Crystal record: Ti2CdPb (Pmmm)

The starting structure is that of TiAl (P4/mmm), with Al replaced by equal parts of Cd and Pb in one ordered arrangement.

Our DFT code relaxed the cell in PBE, with our DFT code's soft PAW datasets, plane waves to 420 eV, Gaussian smearing of 0.1 eV. A copy was also relaxed with the machine-learned potential PET-OMAD-S, r2SCAN+rVV10 (our DFT code) and PBEsol (VASP).

Computing times, on virtual CPUs of a shared Intel Xeon (Granite Rapids) server
Method | k-points | One run
PBE (our DFT code) | 12×9×6 | 50 s on 1 CPU
PBEsol (VASP) | 12×9×6 | not given
r2SCAN+rVV10 (our DFT code) | 12×9×6 | 56 s on 1 CPU
PET-OMAD-S | n/a | under 1 s on 1 CPU
One run is the wall time to compute the 4-atom cell from scratch, at fixed geometry with those k-points, plus any analysis of its bands, orbitals and charges, which differs between methods.

The density of states is a broadened average over interpolated bands, and can be 20% or more from the value at the Fermi level itself. The Fermi velocity is from interpolated bands, which at times puts it 10 to 20% too low.

The crystal is orthorhombic, Pmmm (No. 47), with a = 3.084 Å, b = 4.236 Å, c = 6.088 Å. Its sites are Ti 2t (1/2, 1/2, 0.240); Cd 1a (0, 0, 0); Pb 1c (0, 0, 1/2).

Property | Method and value
Formation energy (eV/atom) | PBE gives 0.054, PET-OMAD-S gives 0.005, r2SCAN+rVV10 gives −0.031, PBEsol gives −0.002
Volume per atom (Å³) | PBE gives 19.88, PET-OMAD-S gives 18.95, r2SCAN+rVV10 gives 19.19, PBEsol gives 18.94
Bulk modulus (GPa) | PBE gives 89, PET-OMAD-S gives 95
Density of states at E_F (states/eV per atom) | PBE gives 0.86, r2SCAN+rVV10 gives 0.71, PBEsol gives 0.82
Shear modulus (GPa) | PBE gives 43, PET-OMAD-S gives 40
Debye temperature from elasticity (K) | PBE gives 273, PET-OMAD-S gives 262
Highest phonon at Γ (cm⁻¹) | PBE gives 215, PET-OMAD-S gives 218, r2SCAN+rVV10 gives 231
Mean Fermi velocity (10⁵ m/s) | PBE gives 3.0, r2SCAN+rVV10 gives 3.5, PBEsol gives 3.1

It has no band gap in PBE, and the states at the Fermi level are mainly Ti d.

At 0 K, PBE finds no imaginary vibration at the zone centre. In PBE it is unstable against its elements.